Relaxed structures: MgZnMo2N4

A uniaxial stress strained MgZnMo2N4 along [0001]. Positive strain is tensile. The atoms and the rest of the lattice relaxed, so that the only stress is the imposed one.

MgZnMo2N4 (P-3m1), relaxed in PBEsol (VASP):
{"group": "P-3m1", "cell": {"a": 2.888, "c": 10.815}, "sites": [["Mg", "1a", 0, 0, 0], ["Mo", "2c", 0, 0, 0.2504], ["N", "2d", "1/3", "2/3", 0.1301], ["N", "2d", "1/3", "2/3", 0.3691], ["Zn", "1b", 0, 0, 0.5]]}

MgZnMo2N4 (P-3m1), -1.2% uniaxial strain along [0001], relaxed in r2SCAN (VASP):
{"group": "P-3m1", "cell": {"a": 2.907, "c": 10.703}, "sites": [["Mg", "1a", 0, 0, 0], ["Mo", "2c", 0, 0, 0.2501], ["N", "2d", "1/3", "2/3", 0.1284], ["N", "2d", "1/3", "2/3", 0.3703], ["Zn", "1b", 0, 0, 0.5]]}

MgZnMo2N4 (P-3m1), -1.2% uniaxial strain along [0001], relaxed in PBEsol (VASP):
{"group": "P-3m1", "cell": {"a": 2.893, "c": 10.686}, "sites": [["Mg", "1a", 0, 0, 0], ["Mo", "2c", 0, 0, 0.2506], ["N", "2d", "1/3", "2/3", 0.1296], ["N", "2d", "1/3", "2/3", 0.37], ["Zn", "1b", 0, 0, 0.5]]}

MgZnMo2N4 (P-3m1), -2.4% uniaxial strain along [0001], relaxed in r2SCAN (VASP):
{"group": "P-3m1", "cell": {"a": 2.912, "c": 10.573}, "sites": [["Mg", "1a", 0, 0, 0], ["Mo", "2c", 0, 0, 0.2503], ["N", "2d", "1/3", "2/3", 0.1279], ["N", "2d", "1/3", "2/3", 0.3711], ["Zn", "1b", 0, 0, 0.5]]}

MgZnMo2N4 (P-3m1), -2.4% uniaxial strain along [0001], relaxed in PBEsol (VASP):
{"group": "P-3m1", "cell": {"a": 2.898, "c": 10.556}, "sites": [["Mg", "1a", 0, 0, 0], ["Mo", "2c", 0, 0, 0.2507], ["N", "2d", "1/3", "2/3", 0.129], ["N", "2d", "1/3", "2/3", 0.3709], ["Zn", "1b", 0, 0, 0.5]]}

MgZnMo2N4 (P-3m1), -3.6% uniaxial strain along [0001], relaxed in r2SCAN (VASP):
{"group": "P-3m1", "cell": {"a": 2.917, "c": 10.443}, "sites": [["Mg", "1a", 0, 0, 0], ["Mo", "2c", 0, 0, 0.2504], ["N", "2d", "1/3", "2/3", 0.1273], ["N", "2d", "1/3", "2/3", 0.3719], ["Zn", "1b", 0, 0, 0.5]]}

MgZnMo2N4 (P-3m1), -3.6% uniaxial strain along [0001], relaxed in PBEsol (VASP):
{"group": "P-3m1", "cell": {"a": 2.904, "c": 10.426}, "sites": [["Mg", "1a", 0, 0, 0], ["Mo", "2c", 0, 0, 0.2509], ["N", "2d", "1/3", "2/3", 0.1284], ["N", "2d", "1/3", "2/3", 0.3717], ["Zn", "1b", 0, 0, 0.5]]}

MgZnMo2N4 (P-3m1), -3.6% uniaxial strain along [0001], other dimensions held, relaxed in r2SCAN (VASP):
{"group": "P-3m1", "cell": {"a": 2.902, "c": 10.443}, "sites": [["Mg", "1a", 0, 0, 0], ["Mo", "2c", 0, 0, 0.2503], ["N", "2d", "1/3", "2/3", 0.1271], ["N", "2d", "1/3", "2/3", 0.372], ["Zn", "1b", 0, 0, 0.5]]}

MgZnMo2N4 (P-3m1), -3.6% uniaxial strain along [0001], other dimensions held, relaxed in PBEsol (VASP):
{"group": "P-3m1", "cell": {"a": 2.888, "c": 10.426}, "sites": [["Mg", "1a", 0, 0, 0], ["Mo", "2c", 0, 0, 0.2507], ["N", "2d", "1/3", "2/3", 0.1282], ["N", "2d", "1/3", "2/3", 0.3717], ["Zn", "1b", 0, 0, 0.5]]}
